Relaxed structures: K2NaFeF6

One point defect at a time was put into K2NaFeF6: Na vacancy; K interstitial. The perfect cell has 40 atoms. Its lattice was held, and the atoms relaxed.

K2NaFeF6 (Fm-3m), spin-polarized, relaxed in r2SCAN (VASP):
{"group": "Fm-3m", "cell": {"a": 8.27}, "sites": [["F", "24e", 0, 0, 0.2663], ["Fe", "4b", 0, 0, 0.5], ["K", "8c", 0.25, 0.25, 0.25], ["Na", "4a", 0, 0, 0]]}

K2NaFeF6 (Fm-3m), spin-polarized, relaxed in PBEsol (GPAW):
{"group": "Fm-3m", "cell": {"a": 8.332}, "sites": [["F", "24e", 0, 0, 0.2664], ["Fe", "4b", 0, 0, 0.5], ["K", "8c", 0.25, 0.25, 0.25], ["Na", "4a", 0, 0, 0]]}

K2NaFeF6 (Fm-3m), spin-polarized, relaxed in optPBE-vdW (VASP):
{"group": "Fm-3m", "cell": {"a": 8.403}, "sites": [["F", "24e", 0, 0, 0.2664], ["Fe", "4b", 0, 0, 0.5], ["K", "8c", 0.25, 0.25, 0.25], ["Na", "4a", 0, 0, 0]]}

K2NaFeF6 (Fm-3m), spin-polarized, relaxed in PBEsol+U (SIESTA):
{"group": "Fm-3m", "cell": {"a": 8.34}, "sites": [["F", "24e", 0, 0, 0.267], ["Fe", "4b", 0, 0, 0.5], ["K", "8c", 0.25, 0.25, 0.25], ["Na", "4a", 0, 0, 0]]}

A neutral Na vacancy in K2NaFeF6 (Fm-3m), 40-atom cell, spin-polarized, relaxed in r2SCAN (VASP):
{"group": "Pm-3m", "cell": {"a": 8.27}, "sites": [["F", "6e", 0, 0, 0.2753], ["F", "6f", 0.266, 0.5, 0.5], ["F", "12h", 0, 0.2326, 0.5], ["Fe", "1b", 0.5, 0.5, 0.5], ["Fe", "3d", 0, 0, 0.5], ["K", "8g", 0.2448, 0.2448, 0.2448], ["Na", "3c", 0, 0.5, 0.5]]}

A neutral Na vacancy in K2NaFeF6 (Fm-3m), 40-atom cell, spin-polarized, relaxed in PBEsol (GPAW):
{"group": "Pm-3m", "cell": {"a": 8.332}, "sites": [["F", "6e", 0, 0, 0.276], ["F", "6f", 0.2663, 0.5, 0.5], ["F", "12h", 0, 0.2326, 0.5], ["Fe", "1b", 0.5, 0.5, 0.5], ["Fe", "3d", 0, 0, 0.5], ["K", "8g", 0.2444, 0.2444, 0.2444], ["Na", "3c", 0, 0.5, 0.5]]}

A neutral Na vacancy in K2NaFeF6 (Fm-3m), 40-atom cell, spin-polarized, relaxed in optPBE-vdW (VASP):
{"group": "Pm-3m", "cell": {"a": 8.403}, "sites": [["F", "6e", 0, 0, 0.276], ["F", "6f", 0.2661, 0.5, 0.5], ["F", "12h", 0, 0.2327, 0.5], ["Fe", "1b", 0.5, 0.5, 0.5], ["Fe", "3d", 0, 0, 0.5], ["K", "8g", 0.2449, 0.2449, 0.2449], ["Na", "3c", 0, 0.5, 0.5]]}

A neutral Na vacancy in K2NaFeF6 (Fm-3m), 40-atom cell, spin-polarized, relaxed in PBEsol+U (SIESTA):
{"group": "Pm-3m", "cell": {"a": 8.34}, "sites": [["F", "6e", 0, 0, 0.2753], ["F", "6f", 0.2666, 0.5, 0.5], ["F", "12h", 0, 0.2321, 0.5], ["Fe", "1b", 0.5, 0.5, 0.5], ["Fe", "3d", 0, 0, 0.5], ["K", "8g", 0.245, 0.245, 0.245], ["Na", "3c", 0, 0.5, 0.5]]}
